Computed properties of Ba2Sr2Ag4Sb3As (Cm)

Ba2Sr2Ag4Sb3As was derived from BaSrAg2Sb2 (P-3m1) by replacing 25% of the Sb by As in an ordered pattern.

Method
The DFT code relaxed the cell in HSE06, with the DFT code's soft PAW datasets, plane waves to 420 eV, Gaussian smearing of 0.1 eV. That geometry also served for the hybrid HISS. A copy was also relaxed with r2SCAN and PBEsol.

Computing times, on virtual CPUs of a shared AMD EPYC server
Method | k-points | One run
HSE06 | 7×7×7 | 9.5 min on 16 CPUs
PBEsol | 7×7×7 | 6.5 min on 2 CPUs
r2SCAN | 7×7×7 | 4.8 min on 4 CPUs
HISS | 4×4×4 | 2 min on 6 CPUs
One run is the wall time to compute the 12-atom cell from scratch, at fixed geometry with those k-points, plus any analysis of its bands, orbitals and charges, which differs between methods.

Spin-orbit coupling is left out of the properties listed below, though the crystal holds Sb. HISS is a doubly range-separated hybrid on PBE, with exact exchange only at middle range.

Structure
The crystal is monoclinic (Cm). Its primitive cell in POSCAR format:
Ba2Sr2Ag4Sb3As
1.0
-4.7764 0 0
0 8.2733 -0.001
2.3882 -4.1356 -8.8987
Sr Ag As Sb Ba
2 4 1 3 2
Direct
0.748 0.7557 0.4959
0.2483 0.2419 0.4965
0.8685 0.2022 0.737
0.3623 0.6959 0.7247
0.1338 0.8093 0.2676
0.6349 0.2907 0.2698
0.6289 0.9611 0.2578
0.1297 0.4631 0.2595
0.3718 0.0385 0.7435
0.8692 0.5362 0.7385
0.0026 0.9969 0.0053
0.502 0.5086 0.0039

Properties
Method | Band gap (eV) | Formation energy (eV/atom) | Volume per atom (Å³)
HSE06 | 0.50 | −0.892 | 29.31
r2SCAN | 0.25 | −0.908 | 29.20
HISS | 0.68 | n/a | n/a
PBEsol | 0.00 | −0.781 | 27.94

Stability
Its HSE06 energy of mixing from BaSrAg2Sb2 and BaSrAg2As2 in the P-3m1 structure is +8 meV/atom.